Relaxed structures: Zn3SnHg2S6

A uniaxial stress strained Zn3SnHg2S6 along [100]. Positive strain is tensile. Indices refer to the conventional cell of the ordered crystal (P1). The atoms and the rest of the lattice relaxed, so that the only stress is the imposed one.

Zn3SnHg2S6 (P1), -1.2% uniaxial strain along [100], relaxed in HSE06:
12
Lattice="0.0045 -7.0102 0.0036 0.0012 -3.4835 6.1031 -6.6453 0.0012 -0.0046" pbc="T T T"
Hg -3.384 -6.379 1.065
S -5.914 -6.349 1.129
Zn -6.635 -4.075 1.089
S -2.324 -4.095 1.313
S -2.328 -7.793 2.886
S -5.692 -2.829 2.909
Zn -6.637 -7.642 3.005
Zn -3.32 -2.884 3.029
Hg -6.622 -4.005 5.016
S -2.548 -3.869 4.99
S -6.207 -6.548 5.078
Sn -3.296 -6.483 5.094

Zn3SnHg2S6 (P1), -1.2% uniaxial strain along [100], relaxed in PBEsol:
12
Lattice="0.0066 -6.9336 -0.0021 -0.002 -3.4405 6.0265 -6.5706 0.0033 0.0002" pbc="T T T"
S -5.861 -6.267 1.122
Hg -3.352 -6.305 1.055
Zn -6.553 -4.021 1.082
S -2.285 -4.044 1.307
S -2.286 -7.72 2.842
S -5.621 -2.783 2.865
Zn -6.554 -7.555 2.966
Zn -3.288 -2.849 2.99
S -2.531 -3.824 4.925
S -6.141 -6.478 5.015
Sn -3.273 -6.423 5.027
Hg -6.552 -3.949 4.952

Zn3SnHg2S6 (P1), -1.2% uniaxial strain along [100], relaxed in r2SCAN:
12
Lattice="0.0175 -6.9592 -0.0028 0.0053 -3.4526 6.0678 -6.6502 0.0136 -0.002" pbc="T T T"
S -5.917 -6.268 1.133
Hg -3.389 -6.334 1.06
Zn -6.629 -4.013 1.087
S -2.295 -4.055 1.316
S -2.291 -7.743 2.868
S -5.668 -2.771 2.874
Zn -6.624 -7.565 2.984
Zn -3.312 -2.86 3.01
S -6.23 -6.488 5.046
Hg -6.62 -3.943 4.978
S -2.559 -3.86 4.954
Sn -3.31 -6.46 5.065

Zn3SnHg2S6 (P1), -2.4% uniaxial strain along [100], relaxed in HSE06:
12
Lattice="0.0037 -7.0516 0.0013 -0.0015 -3.502 6.129 -6.5646 0.0004 -0.002" pbc="T T T"
S -5.86 -6.389 1.135
Hg -3.334 -6.414 1.07
Zn -6.551 -4.103 1.094
S -2.311 -4.124 1.328
S -2.315 -7.848 2.885
S -5.642 -2.848 2.925
Zn -6.554 -7.689 3.018
Zn -3.283 -2.899 3.042
Hg -6.539 -4.033 5.042
S -2.534 -3.871 5.012
S -6.109 -6.59 5.101
Sn -3.228 -6.511 5.113

Zn3SnHg2S6 (P1), -2.4% uniaxial strain along [100], relaxed in PBEsol:
12
Lattice="0.0017 -6.9738 -0.0061 -0.0081 -3.457 6.0519 -6.4908 -0.0014 0.0041" pbc="T T T"
S -5.813 -6.312 1.129
Hg -3.309 -6.333 1.055
Zn -6.473 -4.054 1.086
S -2.277 -4.069 1.323
S -2.279 -7.771 2.838
S -5.575 -2.809 2.881
Zn -6.477 -7.606 2.981
Zn -3.254 -2.861 3.006
S -2.519 -3.825 4.949
S -6.053 -6.525 5.038
Sn -3.205 -6.447 5.043
Hg -6.469 -3.985 4.98

Zn3SnHg2S6 (P1), -2.4% uniaxial strain along [100], relaxed in r2SCAN:
12
Lattice="0.0111 -7.0034 -0.0054 -0.0017 -3.4723 6.094 -6.5694 0.0073 0.0021" pbc="T T T"
Hg -3.344 -6.367 1.064
S -5.868 -6.32 1.141
Zn -6.55 -4.053 1.092
S -2.288 -4.084 1.332
S -2.286 -7.802 2.866
S -5.621 -2.8 2.89
Zn -6.549 -7.623 3
Zn -3.279 -2.876 3.026
Hg -6.54 -3.982 5.006
S -2.547 -3.86 4.979
S -6.137 -6.542 5.071
Sn -3.248 -6.485 5.083

Zn3SnHg2S6 (P1), -3.6% uniaxial strain along [100], relaxed in HSE06:
12
Lattice="0.0025 -7.0931 0.0004 -0.0036 -3.5219 6.1548 -6.4839 -0.0007 -0.0003" pbc="T T T"
S -5.807 -6.43 1.14
Hg -3.286 -6.448 1.076
Zn -6.467 -4.133 1.098
S -2.3 -4.152 1.343
S -2.304 -7.902 2.888
S -5.591 -2.869 2.938
Zn -6.471 -7.736 3.032
Zn -3.245 -2.915 3.056
S -2.522 -3.876 5.035
S -6.008 -6.632 5.124
Sn -3.156 -6.54 5.133
Hg -6.457 -4.061 5.065

Zn3SnHg2S6 (P1), -3.6% uniaxial strain along [100], relaxed in PBEsol:
12
Lattice="-0.0001 -7.0149 -0.0081 -0.0087 -3.4757 6.0772 -6.411 -0.0029 0.0038" pbc="T T T"
S -5.762 -6.354 1.13
Hg -3.26 -6.363 1.06
Zn -6.388 -4.085 1.085
S -2.264 -4.095 1.338
S -2.269 -7.823 2.839
S -5.526 -2.83 2.891
Zn -6.394 -7.653 2.992
Zn -3.216 -2.876 3.02
Hg -6.384 -4.016 5.001
S -2.507 -3.83 4.972
S -5.957 -6.569 5.057
Sn -3.129 -6.475 5.062

Zn3SnHg2S6 (P1), -3.6% uniaxial strain along [100], relaxed in r2SCAN:
12
Lattice="0.0058 -7.0494 -0.0082 -0.0068 -3.4927 6.1181 -6.4887 0.0024 0.0048" pbc="T T T"
S -5.819 -6.371 1.147
Hg -3.297 -6.401 1.069
Zn -6.469 -4.093 1.096
S -2.281 -4.113 1.345
S -2.282 -7.862 2.865
S -5.575 -2.829 2.903
Zn -6.471 -7.682 3.012
Zn -3.245 -2.892 3.039
Hg -6.458 -4.019 5.031
S -2.535 -3.861 5.001
S -6.038 -6.597 5.092
Sn -3.18 -6.513 5.099

Zn3SnHg2S6 (P1), -3.6% uniaxial strain along [100], other dimensions held, relaxed in HSE06:
12
Lattice="0.0068 -6.9747 0.0065 0.0055 -3.4683 6.0745 -6.4839 0.0035 -0.0077" pbc="T T T"
S -5.792 -6.312 1.117
Hg -3.292 -6.346 1.062
Zn -6.456 -4.048 1.077
S -2.269 -4.086 1.335
S -2.279 -7.764 2.861
S -5.568 -2.807 2.888
Zn -6.461 -7.595 2.986
Zn -3.242 -2.869 3.02
S -6.041 -6.512 5.047
Hg -6.446 -3.98 4.984
S -2.507 -3.849 4.967
Sn -3.18 -6.462 5.079

Zn3SnHg2S6 (P1), -3.6% uniaxial strain along [100], other dimensions held, relaxed in PBEsol:
12
Lattice="0.0055 -6.8959 -0.0004 -0.0015 -3.4233 5.9983 -6.411 0.0023 -0.0008" pbc="T T T"
Hg -3.267 -6.262 1.047
S -5.746 -6.231 1.109
Zn -6.375 -3.994 1.067
S -2.231 -4.032 1.337
S -2.241 -7.688 2.81
S -5.501 -2.762 2.845
Zn -6.382 -7.505 2.949
Zn -3.212 -2.833 2.991
Hg -6.382 -3.923 4.919
S -2.498 -3.815 4.908
S -5.988 -6.439 4.985
Sn -3.16 -6.413 5.014

Zn3SnHg2S6 (P1), -3.6% uniaxial strain along [100], other dimensions held, relaxed in r2SCAN:
12
Lattice="0.0202 -6.9206 -0.0008 0.009 -3.4352 6.0383 -6.4887 0.0159 -0.0042" pbc="T T T"
Hg -3.293 -6.298 1.055
S -5.791 -6.223 1.115
Zn -6.446 -3.978 1.071
S -2.236 -4.046 1.345
S -2.238 -7.714 2.84
S -5.541 -2.741 2.851
Zn -6.444 -7.505 2.963
Zn -3.232 -2.849 3.009
Hg -6.451 -3.901 4.94
S -2.525 -3.856 4.935
S -6.07 -6.436 5.013
Sn -3.205 -6.454 5.052
